Relaxed structures: NaZr2TiF11

In NaZr2TiF11, one F atom in 22 (site 1 of 5) was replaced by O, S or Cl. All runs used one cell of 30 atoms, in which the atoms and the lattice relaxed.

NaZr2TiF11 (C2/m), spin-polarized, relaxed in HISS:
{"group": "C2/m", "cell": {"a": 9.23, "b": 6.849, "c": 7.835, "beta": 115.96}, "sites": [["F", "2d", 0, 0.5, 0.5], ["F", "4g", 0, 0.3327, 0], ["F", "4i", 0.2326, 0.5, 0.8891], ["F", "4i", 0.2456, 0.5, 0.3515], ["F", "8j", 0.0119, 0.2122, 0.3054], ["Na", "2a", 0, 0, 0], ["Ti", "2c", 0, 0, 0.5], ["Zr", "4i", 0.0022, 0.5, 0.2329]]}

O substituting for F (site 1 of 5) in NaZr2TiF11 (C2/m), 1 in 22, spin-polarized, relaxed in r2SCAN:
{"group": "C2/m", "cell": {"a": 13.988, "b": 6.822, "c": 9.15, "beta": 99.71}, "sites": [["F", "2c", 0, 0, 0.5], ["F", "4i", 0.0734, 0, 0.8221], ["F", "4i", 0.0738, 0.5, 0.3302], ["F", "4i", 0.1941, 0, 0.4567], ["F", "4i", 0.2041, 0.5, 0.9708], ["F", "8j", 0.0947, 0.294, 0.608], ["F", "8j", 0.0958, 0.1932, 0.1095], ["F", "8j", 0.2477, 0.3282, 0.254], ["Na", "4i", 0.2393, 0, 0.2382], ["O", "2b", 0, 0.5, 0], ["Ti", "2a", 0, 0, 0], ["Ti", "2d", 0, 0.5, 0.5], ["Zr", "4i", 0.1251, 0.5, 0.1282], ["Zr", "4i", 0.1366, 0, 0.6366]]}

O substituting for F (site 1 of 5) in NaZr2TiF11 (C2/m), 1 in 22, spin-polarized, relaxed in PBEsol:
{"group": "C2/m", "cell": {"a": 13.972, "b": 6.824, "c": 9.123, "beta": 99.98}, "sites": [["F", "2c", 0, 0, 0.5], ["F", "4i", 0.0719, 0, 0.8235], ["F", "4i", 0.0729, 0.5, 0.3301], ["F", "4i", 0.1925, 0, 0.4581], ["F", "4i", 0.2025, 0.5, 0.9704], ["F", "8j", 0.0934, 0.2952, 0.6074], ["F", "8j", 0.0947, 0.194, 0.108], ["F", "8j", 0.2483, 0.3282, 0.2536], ["Na", "4i", 0.2408, 0, 0.2398], ["O", "2b", 0, 0.5, 0], ["Ti", "2a", 0, 0, 0], ["Ti", "2d", 0, 0.5, 0.5], ["Zr", "4i", 0.1249, 0.5, 0.129], ["Zr", "4i", 0.1356, 0, 0.6381]]}

O substituting for F (site 1 of 5) in NaZr2TiF11 (C2/m), 1 in 22, spin-polarized, relaxed in HISS:
{"group": "C2/m", "cell": {"a": 14.041, "b": 6.849, "c": 9.153, "beta": 100.03}, "sites": [["F", "2c", 0, 0, 0.5], ["F", "4i", 0.0708, 0, 0.8261], ["F", "4i", 0.0775, 0.5, 0.3229], ["F", "4i", 0.1949, 0, 0.4633], ["F", "4i", 0.1998, 0.5, 0.9641], ["F", "8j", 0.0927, 0.1915, 0.103], ["F", "8j", 0.0973, 0.288, 0.6154], ["F", "8j", 0.2474, 0.3305, 0.2464], ["Na", "4i", 0.2359, 0.5, 0.7392], ["O", "2b", 0, 0.5, 0], ["Ti", "2a", 0, 0, 0], ["Ti", "2d", 0, 0.5, 0.5], ["Zr", "4i", 0.1247, 0.5, 0.1252], ["Zr", "4i", 0.1369, 0, 0.6402]]}

S substituting for F (site 1 of 5) in NaZr2TiF11 (C2/m), 1 in 22, spin-polarized, relaxed in r2SCAN:
30
Lattice="0.0861 -6.6416 0.003 -0.9387 -3.3042 -6.925 9.3043 -0.1197 -0.222" pbc="T T T"
F 4.066 -8.903 -7.019
F 8.324 -5.609 -7.028
F 1.646 -9.898 -6.863
F 3.858 -4.583 -6.925
F -0.855 -7.796 -6.845
Na -0.734 -3.315 -6.827
F 5.837 -6.753 -6.413
Zr 7.527 -6.804 -5.462
Zr 2.881 -3.27 -5.437
F 7.315 -8.788 -4.967
F 3.141 -7.84 -4.995
F 7.234 -4.818 -4.891
F 2.624 -5.187 -4.663
F 4.749 -3.378 -4.52
F 0.05 -6.464 -4.385
S 0.914 -2.704 -4.035
F 6.553 -6.875 -3.585
Ti 6.486 -3.482 -3.557
Ti 1.892 -6.854 -3.505
F 3.745 -6.901 -2.541
F 5.623 -4.875 -2.344
F 8.043 -3.509 -2.321
F 1.207 -5.151 -2.236
F 5.638 -2.203 -2.184
F 1.011 -1.138 -1.807
Zr 5.601 -6.833 -1.686
Zr 0.788 -3.245 -1.597
F 7.417 -6.809 -0.964
F 2.58 -3.223 -0.827
Na 4.671 -3.443 -0.138

S substituting for F (site 1 of 5) in NaZr2TiF11 (C2/m), 1 in 22, spin-polarized, relaxed in PBEsol:
30
Lattice="0.0797 -6.6277 0.0083 -0.9689 -3.293 -6.9436 9.2727 -0.1106 -0.1819" pbc="T T T"
F 3.979 -8.871 -7.026
F 8.259 -5.588 -7.003
F -0.903 -7.78 -6.871
F 3.816 -4.561 -6.935
Na -0.788 -3.306 -6.832
F 1.504 -3.281 -6.818
F 5.792 -6.738 -6.351
Zr 7.491 -6.779 -5.425
Zr 2.864 -3.263 -5.431
F 3.091 -7.804 -4.984
F 7.298 -8.766 -4.918
F 7.23 -4.793 -4.843
F 2.568 -5.168 -4.657
F 4.723 -3.375 -4.515
F 0.058 -6.487 -4.408
S 0.945 -2.645 -4.001
F 6.504 -6.846 -3.57
Ti 1.864 -6.849 -3.498
Ti 6.453 -3.462 -3.543
F 3.684 -6.872 -2.528
F 1.18 -5.135 -2.272
F 5.606 -4.85 -2.33
F 8.008 -3.482 -2.311
F 5.599 -2.184 -2.199
F 0.987 -1.121 -1.806
Zr 5.549 -6.805 -1.684
Zr 0.768 -3.237 -1.593
F 7.351 -6.791 -0.947
F 2.559 -3.228 -0.838
Na 4.646 -3.423 -0.095

Cl substituting for F (site 1 of 5) in NaZr2TiF11 (C2/m), 1 in 22, spin-polarized, relaxed in r2SCAN:
30
Lattice="0 -6.7335 0 -0.9823 -3.3667 -6.9944 9.3312 0 -0.2251" pbc="T T T"
Na 3.45 -6.734 -6.904
Na 8.209 -3.367 -6.885
F 5.63 -6.734 -6.379
F 1.043 -3.367 -6.059
Zr 7.441 -6.734 -5.632
Zr 2.951 -3.367 -5.577
F 7.379 -8.722 -5.082
F 7.379 -4.745 -5.082
F 2.658 -8.125 -5.045
F 2.658 -5.342 -5.045
F 4.924 -3.367 -5.004
F -0.024 -6.734 -4.577
F 6.511 -6.734 -3.736
Ti 6.542 -3.367 -3.73
Ti 1.8 -6.734 -3.628
Cl 2.969 -3.367 -2.969
F 8.331 -3.367 -2.754
F 3.648 -6.734 -2.708
F 5.76 -4.773 -2.373
F 5.76 -1.961 -2.373
F 0.949 -5.29 -2.269
F 0.949 -1.443 -2.269
Zr 5.51 -6.734 -1.865
Zr 0.811 -3.367 -1.569
F 7.165 -6.734 -0.83
F 4.576 -5.571 -0.264
F 9.13 -4.539 -0.294
F 9.13 -2.195 -0.294
F 4.576 -1.162 -0.264
F 2.209 -3.367 -0.192

Cl substituting for F (site 1 of 5) in NaZr2TiF11 (C2/m), 1 in 22, spin-polarized, relaxed in PBEsol:
30
Lattice="0 -6.7385 0 -1.0118 -3.3693 -6.9625 9.269 0 -0.1759" pbc="T T T"
Na 3.394 -6.739 -6.821
F 5.575 -6.739 -6.316
F 1.033 -3.369 -6.109
Zr 7.362 -6.739 -5.524
Zr 2.899 -3.369 -5.495
F 2.565 -8.128 -4.953
F 2.565 -5.349 -4.953
F 7.265 -8.715 -4.932
F 7.265 -4.762 -4.932
F 4.869 -3.369 -4.898
F -0.034 -6.739 -4.483
F 6.374 -6.739 -3.685
Ti 6.483 -3.369 -3.668
Ti 1.758 -6.739 -3.574
Cl 2.897 -3.369 -2.927
F 3.555 -6.739 -2.658
F 8.258 -3.369 -2.705
F 5.706 -4.762 -2.372
F 5.706 -1.977 -2.372
F 0.946 -5.343 -2.192
F 0.946 -1.395 -2.192
Zr 5.44 -6.739 -1.821
Zr 0.781 -3.369 -1.541
F 7.158 -6.739 -0.901
Na 0.071 -6.739 -0.215
F 4.58 -5.573 -0.211
F 9.067 -4.543 -0.21
F 2.195 -3.369 -0.176
F 9.067 -2.195 -0.21
F 4.58 -1.166 -0.211

Cl substituting for F (site 1 of 5) in NaZr2TiF11 (C2/m), 1 in 22, spin-polarized, relaxed in HISS:
30
Lattice="0 -6.7864 0 -1.0326 -3.3932 -7.0755 9.3322 0 -0.1607" pbc="T T T"
Na 3.421 -6.786 -6.939
Na 8.145 -3.393 -6.893
F 5.617 -6.786 -6.373
F 1.035 -3.393 -6.149
Zr 7.412 -6.786 -5.614
Zr 2.92 -3.393 -5.627
F 7.342 -8.759 -5.074
F 2.615 -8.224 -5.089
F 2.615 -5.349 -5.089
F 7.342 -4.814 -5.074
F 4.867 -3.393 -5.082
F -0.074 -6.786 -4.632
F 6.474 -6.786 -3.729
Ti 6.504 -3.393 -3.716
Ti 1.776 -6.786 -3.643
Cl 2.904 -3.393 -3.035
F 3.641 -6.786 -2.668
F 8.315 -3.393 -2.643
F 5.715 -4.846 -2.363
F 5.715 -1.94 -2.363
F 0.923 -5.291 -2.278
F 0.923 -1.495 -2.278
Zr 5.493 -6.786 -1.847
Zr 0.784 -3.393 -1.566
F 7.169 -6.786 -0.864
F 2.229 -3.393 -0.255
F 4.596 -5.634 -0.224
F 9.16 -4.554 -0.197
F 9.16 -2.232 -0.197
F 4.596 -1.152 -0.224
